Trigonal Sc6SnPbS from first principles

Sc6SnPbS was derived from Sc6Sn2O (P-3m1) by replacing O by S, then replacing 50% of the Sn by Pb in an ordered pattern.

r2SCAN: meta-GGA DFT (VASP), gave the structure
HSE06: hybrid DFT (VASP), at the r2SCAN geometry
PBEsol: plane-wave DFT (VASP), relaxed for itself

Computing times, on virtual CPUs of a shared Intel Xeon server
Method | k-points | One run
r2SCAN (VASP) | 6×6×6 | not given
r2SCAN (GPAW) | 6×6×6 | 79 min on 8 CPUs
PBEsol (VASP) | 6×6×6 | not given
SCAN (VASP) | 6×6×6 | not given
HSE06 (VASP) | 6×6×6 | not given
One run is the wall time to compute the 9-atom cell from scratch, at fixed geometry with those k-points, plus any analysis of its bands, orbitals and charges, which differs between methods. HSE06 (VASP) takes its exact exchange from every second k-point along each axis.

The formation energy's elemental references include the S8 molecule. HSE06 tends to make a metal's bands too wide and its moments too large, so a GGA is often nearer to measurement. The density of states is a broadened average over interpolated bands, and can be 20% or more from the value at the Fermi level itself.

The crystal is trigonal (P3m1). Its primitive cell in JSON:
{"lattice_angstrom": [[6.5488, 0.0, 0.0], [-3.2744, 5.6714, 0.0], [0.0, 0.0, 5.3994]], "species": ["S", "Sc", "Sc", "Sc", "Sc", "Sc", "Sc", "Pb", "Sn"], "fractional": [[0.0, 0.0, 0.9983], [0.1767, 0.8233, 0.2636], [0.8221, 0.1779, 0.7363], [0.1767, 0.3533, 0.2636], [0.8221, 0.6441, 0.7363], [0.6467, 0.8233, 0.2636], [0.3559, 0.1779, 0.7363], [0.3333, 0.6667, 0.7576], [0.6667, 0.3333, 0.2444]]}

At 0 K, the machine-learned potential MACE-MPA-0 finds no imaginary vibration in a supercell of 72 atoms.

Method | Formation energy (eV/atom) | Volume per atom (Å³) | Density of states within 0.4 eV of E_F (states/eV per atom)
r2SCAN | −0.776 | 22.28 | 1.03
HSE06 | n/a | n/a | 0.72
PBEsol | −0.751 | 21.46 | 1.10

It has no band gap in r2SCAN, and the states at the Fermi level are mainly Sc d. It has none in HSE06 either.